Relaxed structures: MgHfTiO5

In MgHfTiO5, one Hf atom in 6 was replaced by Zr or La. All runs used one cell of 48 atoms, in which the atoms and the lattice relaxed.

MgHfTiO5 (C2/m), relaxed in PBEsol (VASP):
{"group": "C2/m", "cell": {"a": 10.001, "b": 3.846, "c": 10.15, "beta": 91.79}, "sites": [["Hf", "4i", 0.1349, 0, 0.4274], ["Mg", "4i", 0.1922, 0, 0.7602], ["O", "4i", 0.0403, 0, 0.8882], ["O", "4i", 0.0556, 0, 0.615], ["O", "4i", 0.1882, 0.5, 0.0576], ["O", "4i", 0.1928, 0.5, 0.429], ["O", "4i", 0.2218, 0, 0.2393], ["Ti", "4i", 0.1348, 0, 0.0622]]}

Zr substituting for Hf in MgHfTiO5 (C2/m), 1 in 6, relaxed in PBEsol (VASP):
48
Lattice="5.0038 -5.7721 -0.0803 5.0038 5.7721 -0.0803 -0.1652 0 10.1558" pbc="T T T"
Ti 6.343 -1.925 0.532
O 6.879 0 0.477
Ti 6.343 1.925 0.532
O 1.872 -1.923 0.554
Ti 1.337 0 0.606
O 1.872 1.923 0.554
O 9.587 0 0.983
O 4.583 -1.922 1.062
O 4.583 1.922 1.062
O 7.183 -1.927 2.313
Mg 8.041 0 2.308
O 7.183 1.927 2.313
Mg 3.043 -1.926 2.384
O 2.188 0 2.39
Mg 3.043 1.926 2.384
O 9.4 0 3.748
O 4.383 -1.932 3.839
O 4.383 1.932 3.839
Hf 6.281 -1.924 4.239
O 6.859 0 4.225
Hf 6.281 1.924 4.239
O 1.86 -1.925 4.321
Hf 1.289 0 4.304
O 1.86 1.925 4.321
O 7.97 -1.93 5.675
O 2.991 0 5.739
Zr 8.579 0 5.69
O 7.97 1.93 5.675
Hf 3.558 -1.922 5.755
Hf 3.558 1.922 5.755
O 5.456 -1.924 6.155
O 0.48 0 6.229
O 5.456 1.924 6.155
Mg 6.795 -1.928 7.613
O 7.643 0 7.623
Mg 6.795 1.928 7.613
O 2.66 -1.921 7.681
Mg 1.807 0 7.699
O 2.66 1.921 7.681
O 5.259 -1.928 8.935
O 5.259 1.928 8.935
O 0.252 0 9.011
O 7.967 -1.927 9.444
Ti 8.498 0 9.391
O 7.967 1.927 9.444
Ti 3.5 -1.925 9.467
O 2.964 0 9.521
Ti 3.5 1.925 9.467

La substituting for Hf in MgHfTiO5 (C2/m), 1 in 6, spin-polarized, relaxed in PBEsol (VASP):
48
Lattice="5.0278 -5.8101 -0.1248 5.0278 5.8101 -0.1248 -0.2544 0 10.2185" pbc="T T T"
O 6.918 0 0.433
O 1.849 -1.938 0.529
Ti 6.364 -1.947 0.505
Ti 1.33 0 0.545
O 1.849 1.938 0.529
Ti 6.364 1.947 0.505
O 9.651 0 0.892
O 4.603 -1.937 1.039
O 4.603 1.937 1.039
O 7.198 -1.929 2.265
O 2.267 0 2.262
Mg 8.064 0 2.297
O 7.198 1.929 2.265
Mg 3.056 -1.978 2.35
Mg 3.056 1.978 2.35
O 9.485 0 3.675
O 4.358 -1.937 3.834
O 4.358 1.937 3.834
Hf 1.328 0 4.081
O 1.831 -1.954 4.216
Hf 6.27 -1.918 4.228
O 6.826 0 4.153
Hf 6.27 1.918 4.228
O 1.831 1.954 4.216
O 3.021 0 5.579
Hf 3.48 -1.965 5.729
O 7.829 -1.998 5.705
Hf 3.48 1.965 5.729
O 7.829 1.998 5.705
La 8.816 0 5.938
O 5.366 -2.069 6.146
O 0.969 0 6.137
O 5.366 2.069 6.146
Mg 6.684 -1.991 7.617
Mg 6.684 1.991 7.617
O 2.638 -1.882 7.713
O 2.638 1.882 7.713
O 7.362 0 7.789
Mg 1.824 0 7.883
O 5.181 -1.971 8.968
O 0.063 0 8.953
O 5.181 1.971 8.968
Ti 8.353 0 9.411
Ti 3.432 -1.961 9.511
O 7.902 -1.966 9.454
Ti 3.432 1.961 9.511
O 7.902 1.966 9.454
O 2.869 0 9.612
